Computed properties of AsPI6 (R3)

AsPI6 was built from SbI3 (R-3) by replacing Sb by P, then replacing 50% of the P by As in an ordered pattern.

Method
GPAW relaxed the cell in PBE+D3(BJ), with GPAW's PBE PAW data sets, plane waves to 350 eV, Gaussian smearing of 0.02 eV, D3(BJ) dispersion. That geometry also served for G0W0@PBE (VASP). A copy was also relaxed with the machine-learned potential PET-OMAD-S+D3(BJ).

Computing times, on virtual CPUs of a shared server
Method | k-points | One run
PBE+D3(BJ) (GPAW) | 4×4×4 | 44 s on 2 CPUs
r2SCAN+D3(BJ) (GPAW) | 4×4×4 | 2.4 min on 2 CPUs
PBE0 (PySCF) | 2×2×2 | not given
G0W0@PBE (VASP) | 2×2×2 | not given
PET-OMAD-S+D3(BJ) | n/a | under 1 s on 1 CPU
One run is the wall time to compute the 8-atom cell from scratch, at fixed geometry with those k-points, plus any analysis of its bands, orbitals and charges, which differs between methods.

The G0W0@PBE k-mesh misses a band edge, which was reached by a step of 0.44 eV along the PBE+D3(BJ) bands. Spin-orbit coupling is left out of the properties listed below, though the crystal holds I. The formation energy's elemental references include the I2 molecule and orthorhombic P.

Structure
Trigonal, R3 (No. 146, hexagonal axes), with a = 7.012 Å, c = 19.851 Å
As 3a (0, 0, 0.8285)
P 3a (0, 0, 0.1722)
I 9b (0.3200, 0.3178, 0.2495), 9b (0.3281, 0.0088, 0.0836)

Properties
Property | PBE+D3(BJ) | G0W0@PBE | PET-OMAD-S+D3(BJ)
Band gap (eV) | 1.86 | 2.65 | n/a
Formation energy (eV/atom) | −0.461 | n/a | −0.520
Volume per atom (Å³) | 35.22 | n/a | 31.83
Bulk modulus (GPa) | 15 | n/a | 22

In PBE+D3(BJ) the gap is nearly direct; the valence edge is mainly I p; the conduction edge is mainly I p, P p and As p. Local-orbital LDA in the program SIESTA disagrees on the formation energy, giving −0.785 eV/atom. r2SCAN+D3(BJ) in the program GPAW disagrees on the volume per atom, giving 39.50 Å³.

Stability
At 0 K, PBE+D3(BJ) finds no imaginary vibration at the zone centre. Its PBE+D3(BJ) energy of mixing from PI3 and AsI3 in the R-3 structure is +3 meV/atom.